Relaxed structures: Y2BiO2

Superlattices of Y2BiO2 and Lu2BiO2 were built with (110) interfaces. Each has n planes of Y and then n of Lu, and n was varied. Each stands free: its atoms and lattice relaxed, so the two kinds of layer share one in-plane lattice. The two pure crystals are given unstrained, in the same structure.

Y2BiO2 (I4/mmm), relaxed in LDA (GPAW):
{"group": "I4/mmm", "cell": {"a": 3.791, "c": 13.169}, "sites": [["Bi", "2a", 0, 0, 0], ["O", "4d", 0, 0.5, 0.25], ["Y", "4e", 0, 0, 0.3325]]}

Y2BiO2 (I4/mmm), relaxed in LAK (VASP):
{"group": "I4/mmm", "cell": {"a": 3.92, "c": 13.724}, "sites": [["Bi", "2a", 0, 0, 0], ["O", "4d", 0, 0.5, 0.25], ["Y", "4e", 0, 0, 0.3302]]}

YLuBiO2 (Cmmm), 1 + 1 superlattice, relaxed in PBEsol (VASP):
{"group": "Cmmm", "cell": {"a": 5.378, "b": 13.234, "c": 5.379}, "sites": [["Bi", "2a", 0, 0, 0], ["Bi", "2c", 0, 0.5, 0.5], ["Lu", "4i", 0, 0.3305, 0], ["O", "8m", 0.25, 0.25, 0.2477], ["Y", "4j", 0, 0.1661, 0.5]]}

YLuBiO2 (Cmmm), 1 + 1 superlattice, relaxed in LDA (GPAW):
{"group": "Cmmm", "cell": {"a": 5.316, "b": 13.058, "c": 5.317}, "sites": [["Bi", "2a", 0, 0, 0], ["Bi", "2c", 0, 0.5, 0.5], ["Lu", "4i", 0, 0.3311, 0], ["O", "8m", 0.25, 0.25, 0.2479], ["Y", "4j", 0, 0.1658, 0.5]]}

YLuBiO2 (Cmmm), 1 + 1 superlattice, relaxed in LAK (VASP):
{"group": "Cmmm", "cell": {"a": 5.492, "b": 13.616, "c": 5.494}, "sites": [["Bi", "2a", 0, 0, 0], ["Bi", "2c", 0, 0.5, 0.5], ["Lu", "4i", 0, 0.3279, 0], ["O", "8m", 0.25, 0.25, 0.2476], ["Y", "4j", 0, 0.1678, 0.5]]}

YLuBiO2 (Cmme), 2 + 2 superlattice, relaxed in PBEsol (VASP):
{"group": "Cmme", "cell": {"a": 5.379, "b": 13.23, "c": 10.762}, "sites": [["Bi", "4g", 0, 0.25, 0.3616], ["Bi", "4g", 0, 0.25, 0.8886], ["Lu", "8m", 0, 0.0802, 0.1245], ["O", "4a", 0.25, 0, 0], ["O", "4b", 0.25, 0, 0.5], ["O", "8l", 0.25, 0, 0.2481], ["Y", "8m", 0, 0.0841, 0.6256]]}

Lu2BiO2 (I4/mmm), relaxed in r2SCAN (VASP):
{"group": "I4/mmm", "cell": {"a": 3.801, "c": 13.242}, "sites": [["Bi", "2a", 0, 0, 0], ["Lu", "4e", 0, 0, 0.3316], ["O", "4d", 0, 0.5, 0.25]]}

Lu2BiO2 (I4/mmm), relaxed in PBEsol (VASP):
{"group": "I4/mmm", "cell": {"a": 3.772, "c": 13.112}, "sites": [["Bi", "2a", 0, 0, 0], ["Lu", "4e", 0, 0, 0.3323], ["O", "4d", 0, 0.5, 0.25]]}
